Relaxed structures: CoSi

A uniaxial stress strained CoSi along [001]. Positive strain is tensile. The atoms and the rest of the lattice relaxed, so that the only stress is the imposed one.

CoSi (Pm-3m), spin-polarized, relaxed in N12 (VASP):
{"group": "Pm-3m", "cell": {"a": 2.781}, "sites": [["Co", "1a", 0, 0, 0], ["Si", "1b", 0.5, 0.5, 0.5]]}

CoSi (Pm-3m), -1.6% uniaxial strain along [001], spin-polarized, relaxed in r2SCAN (VASP):
{"group": "P4/mmm", "cell": {"a": 2.776, "c": 2.718}, "sites": [["Co", "1a", 0, 0, 0], ["Si", "1d", 0.5, 0.5, 0.5]]}

CoSi (Pm-3m), -1.6% uniaxial strain along [001], spin-polarized, relaxed in PBEsol (VASP):
{"group": "P4/mmm", "cell": {"a": 2.774, "c": 2.709}, "sites": [["Co", "1a", 0, 0, 0], ["Si", "1d", 0.5, 0.5, 0.5]]}

CoSi (Pm-3m), -1.6% uniaxial strain along [001], spin-polarized, relaxed in N12 (VASP):
{"group": "P4/mmm", "cell": {"a": 2.801, "c": 2.736}, "sites": [["Co", "1a", 0, 0, 0], ["Si", "1d", 0.5, 0.5, 0.5]]}

CoSi (Pm-3m), -0.8% uniaxial strain along [001], spin-polarized, relaxed in r2SCAN (VASP):
{"group": "P4/mmm", "cell": {"a": 2.77, "c": 2.74}, "sites": [["Co", "1a", 0, 0, 0], ["Si", "1d", 0.5, 0.5, 0.5]]}

CoSi (Pm-3m), -0.8% uniaxial strain along [001], spin-polarized, relaxed in PBEsol (VASP):
{"group": "P4/mmm", "cell": {"a": 2.765, "c": 2.731}, "sites": [["Co", "1a", 0, 0, 0], ["Si", "1d", 0.5, 0.5, 0.5]]}

CoSi (Pm-3m), -0.8% uniaxial strain along [001], spin-polarized, relaxed in N12 (VASP):
{"group": "P4/mmm", "cell": {"a": 2.792, "c": 2.758}, "sites": [["Co", "1a", 0, 0, 0], ["Si", "1d", 0.5, 0.5, 0.5]]}

CoSi (Pm-3m), +0.8% uniaxial strain along [001], spin-polarized, relaxed in r2SCAN (VASP):
{"group": "P4/mmm", "cell": {"a": 2.755, "c": 2.784}, "sites": [["Co", "1a", 0, 0, 0], ["Si", "1d", 0.5, 0.5, 0.5]]}

CoSi (Pm-3m), +0.8% uniaxial strain along [001], spin-polarized, relaxed in PBEsol (VASP):
{"group": "P4/mmm", "cell": {"a": 2.74, "c": 2.775}, "sites": [["Co", "1a", 0, 0, 0], ["Si", "1d", 0.5, 0.5, 0.5]]}

CoSi (Pm-3m), +0.8% uniaxial strain along [001], spin-polarized, relaxed in N12 (VASP):
{"group": "P4/mmm", "cell": {"a": 2.768, "c": 2.803}, "sites": [["Co", "1a", 0, 0, 0], ["Si", "1d", 0.5, 0.5, 0.5]]}

CoSi (Pm-3m), +1.6% uniaxial strain along [001], spin-polarized, relaxed in r2SCAN (VASP):
{"group": "P4/mmm", "cell": {"a": 2.747, "c": 2.807}, "sites": [["Co", "1a", 0, 0, 0], ["Si", "1d", 0.5, 0.5, 0.5]]}

CoSi (Pm-3m), +1.6% uniaxial strain along [001], spin-polarized, relaxed in PBEsol (VASP):
{"group": "P4/mmm", "cell": {"a": 2.727, "c": 2.797}, "sites": [["Co", "1a", 0, 0, 0], ["Si", "1d", 0.5, 0.5, 0.5]]}

CoSi (Pm-3m), +1.6% uniaxial strain along [001], spin-polarized, relaxed in N12 (VASP):
{"group": "P4/mmm", "cell": {"a": 2.756, "c": 2.825}, "sites": [["Co", "1a", 0, 0, 0], ["Si", "1d", 0.5, 0.5, 0.5]]}

CoSi (Pm-3m), +1.6% uniaxial strain along [001], other dimensions held, spin-polarized, relaxed in r2SCAN (VASP):
{"group": "P4/mmm", "cell": {"a": 2.762, "c": 2.807}, "sites": [["Co", "1a", 0, 0, 0], ["Si", "1d", 0.5, 0.5, 0.5]]}

CoSi (Pm-3m), +1.6% uniaxial strain along [001], other dimensions held, spin-polarized, relaxed in PBEsol (VASP):
{"group": "P4/mmm", "cell": {"a": 2.753, "c": 2.797}, "sites": [["Co", "1a", 0, 0, 0], ["Si", "1d", 0.5, 0.5, 0.5]]}

CoSi (Pm-3m), +1.6% uniaxial strain along [001], other dimensions held, spin-polarized, relaxed in N12 (VASP):
{"group": "P4/mmm", "cell": {"a": 2.781, "c": 2.825}, "sites": [["Co", "1a", 0, 0, 0], ["Si", "1d", 0.5, 0.5, 0.5]]}
